Relaxed structures: Ga2GeSe

In Ga2GeSe, one Ga atom in 32 (next to 3 Ge and 1 Se) was replaced by Zn, Cd or Sn. All runs used one cell of 64 atoms, in which the atoms and the lattice relaxed.

Ga2GeSe (R3m), relaxed in PBE+D3(BJ):
{"group": "R3m", "cell": {"a": 4.115, "c": 19.765}, "sites": [["Ga", "3a", 0, 0, 0.0089], ["Ga", "3a", 0, 0, 0.4881], ["Ge", "3a", 0, 0, 0.1324], ["Se", "3a", 0, 0, 0.6206]]}

Zn substituting for Ga (next to 3 Ge and 1 Se) in Ga2GeSe (R3m), 1 in 32, relaxed in PBE+D3(BJ):
{"group": "R3m", "cell": {"a": 16.433, "c": 19.804}, "sites": [["Ga", "3a", 0, 0, 0.7411], ["Ga", "9b", 0.0834, 0.1667, 0.9286], ["Ga", "9b", 0.0834, 0.1668, 0.4067], ["Ga", "9b", 0.1656, 0.0828, 0.0741], ["Ga", "9b", 0.1667, 0.3334, 0.0745], ["Ga", "9b", 0.1669, 0.0835, 0.5948], ["Ga", "9b", 0.167, 0.334, 0.5947], ["Ga", "18c", 0.0001, 0.2502, 0.7414], ["Ga", "18c", 0.0008, 0.2498, 0.2624], ["Ge", "3a", 0, 0, 0.6177], ["Ge", "9b", 0.0818, 0.1637, 0.2838], ["Ge", "9b", 0.1668, 0.0834, 0.951], ["Ge", "9b", 0.1669, 0.3338, 0.9512], ["Ge", "18c", 0.0002, 0.2498, 0.6181], ["Se", "3a", 0, 0, 0.1283], ["Se", "9b", 0.0833, 0.1667, 0.7963], ["Se", "9b", 0.1667, 0.0833, 0.4628], ["Se", "9b", 0.1669, 0.3339, 0.463], ["Se", "18c", 0, 0.2498, 0.1298], ["Zn", "3a", 0, 0, 0.2582]]}

Cd substituting for Ga (next to 3 Ge and 1 Se) in Ga2GeSe (R3m), 1 in 32, relaxed in PBE+D3(BJ):
{"group": "R3m", "cell": {"a": 16.488, "c": 19.838}, "sites": [["Cd", "3a", 0, 0, 0.2618], ["Ga", "3a", 0, 0, 0.7411], ["Ga", "9b", 0.0831, 0.1662, 0.9284], ["Ga", "9b", 0.0844, 0.1688, 0.4083], ["Ga", "9b", 0.1664, 0.0832, 0.0729], ["Ga", "9b", 0.1667, 0.0834, 0.5945], ["Ga", "9b", 0.1668, 0.3336, 0.0748], ["Ga", "9b", 0.1673, 0.3346, 0.5949], ["Ga", "18c", 0.0001, 0.2498, 0.7416], ["Ga", "18c", 0.0817, 0.4142, 0.9282], ["Ge", "3a", 0, 0, 0.6176], ["Ge", "9b", 0.0007, 0.5003, 0.6181], ["Ge", "9b", 0.0874, 0.1749, 0.2862], ["Ge", "9b", 0.1669, 0.0834, 0.9502], ["Ge", "18c", 0.001, 0.2491, 0.6183], ["Se", "3a", 0, 0, 0.1236], ["Se", "9b", 0.0833, 0.1666, 0.7962], ["Se", "9b", 0.1664, 0.0832, 0.4624], ["Se", "9b", 0.1676, 0.3353, 0.4638], ["Se", "18c", 0.0834, 0.4167, 0.7959]]}

Sn substituting for Ga (next to 3 Ge and 1 Se) in Ga2GeSe (R3m), 1 in 32, relaxed in PBE+D3(BJ):
{"group": "R3m", "cell": {"a": 16.539, "c": 19.767}, "sites": [["Ga", "3a", 0, 0, 0.7412], ["Ga", "9b", 0, 0.5, 0.2622], ["Ga", "9b", 0.0831, 0.1662, 0.9286], ["Ga", "9b", 0.0839, 0.1678, 0.4104], ["Ga", "9b", 0.1663, 0.0831, 0.5955], ["Ga", "9b", 0.1667, 0.3334, 0.0748], ["Ga", "9b", 0.1699, 0.0849, 0.0734], ["Ga", "18c", 0.0812, 0.4127, 0.9277], ["Ga", "18c", 0.084, 0.4172, 0.4078], ["Ge", "3a", 0, 0, 0.6175], ["Ge", "9b", 0.0011, 0.5005, 0.6179], ["Ge", "9b", 0.089, 0.1779, 0.2868], ["Ge", "9b", 0.1668, 0.0834, 0.9499], ["Ge", "18c", 0.0006, 0.2495, 0.6174], ["Se", "3a", 0, 0, 0.1248], ["Se", "9b", 0.0832, 0.1665, 0.7959], ["Se", "9b", 0.1665, 0.0833, 0.4626], ["Se", "9b", 0.167, 0.3341, 0.463], ["Se", "18c", 0.0829, 0.4161, 0.7956], ["Sn", "3a", 0, 0, 0.2629]]}
